Relaxed structures: Ni3Sn

In Ni3Sn, a fraction x of the Sn atoms was replaced by Pb. Every composition used one cell of 8 atoms with 2 of these sites, and the atoms and the lattice relaxed.

Ni3Sn (started in I4/mmm), relaxed in TM (VASP):
{"group": "Fmmm", "cell": {"a": 5.304, "b": 5.307, "c": 7.069}, "sites": [["Ni", "4a", 0, 0, 0], ["Ni", "8f", 0.25, 0.25, 0.25], ["Sn", "4b", 0, 0, 0.5]]}

Ni3Sn (started in I4/mmm), relaxed in HSE06 (our DFT code):
{"group": "Fmmm", "cell": {"a": 5.328, "b": 5.332, "c": 7.056}, "sites": [["Ni", "4a", 0, 0, 0], ["Ni", "8f", 0.25, 0.25, 0.25], ["Sn", "4b", 0, 0, 0.5]]}

Ni3Sn (started in I4/mmm), relaxed in HISS+SOC (our DFT code):
{"group": "Fmmm", "cell": {"a": 5.322, "b": 5.327, "c": 6.952}, "sites": [["Ni", "4a", 0, 0, 0], ["Ni", "8f", 0.25, 0.25, 0.25], ["Sn", "4b", 0, 0, 0.5]]}

Ni6SnPb (Cmmm), relaxed in PBEsol (our DFT code):
{"group": "Cmmm", "cell": {"a": 5.343, "b": 7.151, "c": 5.356}, "sites": [["Ni", "2a", 0, 0, 0], ["Ni", "2c", 0, 0.5, 0.5], ["Ni", "8m", 0.25, 0.25, 0.2561], ["Pb", "2b", 0, 0.5, 0], ["Sn", "2d", 0, 0, 0.5]]}

Ni6SnPb (Cmmm), relaxed in AM05 (VASP):
{"group": "Cmmm", "cell": {"a": 5.344, "b": 7.105, "c": 5.356}, "sites": [["Ni", "2a", 0, 0, 0], ["Ni", "2c", 0, 0.5, 0.5], ["Ni", "8m", 0.25, 0.25, 0.2554], ["Pb", "2b", 0, 0.5, 0], ["Sn", "2d", 0, 0, 0.5]]}

Ni6SnPb (Cmmm), relaxed in TM (VASP):
{"group": "Cmmm", "cell": {"a": 5.351, "b": 7.132, "c": 5.366}, "sites": [["Ni", "2a", 0, 0, 0], ["Ni", "2c", 0, 0.5, 0.5], ["Ni", "8m", 0.25, 0.25, 0.2569], ["Pb", "2b", 0, 0.5, 0], ["Sn", "2d", 0, 0, 0.5]]}

Ni6SnPb (Cmmm), relaxed in HSE06 (our DFT code):
{"group": "Cmmm", "cell": {"a": 5.374, "b": 7.12, "c": 5.385}, "sites": [["Ni", "2a", 0, 0, 0], ["Ni", "2c", 0, 0.5, 0.5], ["Ni", "8m", 0.25, 0.25, 0.2561], ["Pb", "2b", 0, 0.5, 0], ["Sn", "2d", 0, 0, 0.5]]}

Ni6SnPb (Cmmm), relaxed in HISS+SOC (our DFT code):
{"group": "Cmmm", "cell": {"a": 5.353, "b": 7.048, "c": 5.363}, "sites": [["Ni", "2a", 0, 0, 0], ["Ni", "2c", 0, 0.5, 0.5], ["Ni", "8m", 0.25, 0.25, 0.2556], ["Pb", "2b", 0, 0.5, 0], ["Sn", "2d", 0, 0, 0.5]]}

Ni3Pb (I4/mmm), relaxed in r2SCAN (our DFT code):
{"group": "I4/mmm", "cell": {"a": 3.835, "c": 7.233}, "sites": [["Ni", "2a", 0, 0, 0], ["Ni", "4d", 0, 0.5, 0.25], ["Pb", "2b", 0, 0, 0.5]]}

Ni3Pb (I4/mmm), relaxed in PBEsol (our DFT code):
{"group": "I4/mmm", "cell": {"a": 3.813, "c": 7.227}, "sites": [["Ni", "2a", 0, 0, 0], ["Ni", "4d", 0, 0.5, 0.25], ["Pb", "2b", 0, 0, 0.5]]}

Ni3Pb (started in I4/mmm), relaxed in AM05 (VASP):
{"group": "Fmmm", "cell": {"a": 5.391, "b": 5.392, "c": 7.172}, "sites": [["Ni", "4a", 0, 0, 0], ["Ni", "8f", 0.25, 0.25, 0.25], ["Pb", "4b", 0, 0, 0.5]]}

Ni3Pb (started in I4/mmm), relaxed in HSE06 (our DFT code):
{"group": "Fmmm", "cell": {"a": 5.418, "b": 5.42, "c": 7.204}, "sites": [["Ni", "4a", 0, 0, 0], ["Ni", "8f", 0.25, 0.25, 0.25], ["Pb", "4b", 0, 0, 0.5]]}

Ni3Pb (started in I4/mmm), relaxed in HISS+SOC (our DFT code):
{"group": "Fmmm", "cell": {"a": 5.391, "b": 5.395, "c": 7.137}, "sites": [["Ni", "4a", 0, 0, 0], ["Ni", "8f", 0.25, 0.25, 0.25], ["Pb", "4b", 0, 0, 0.5]]}
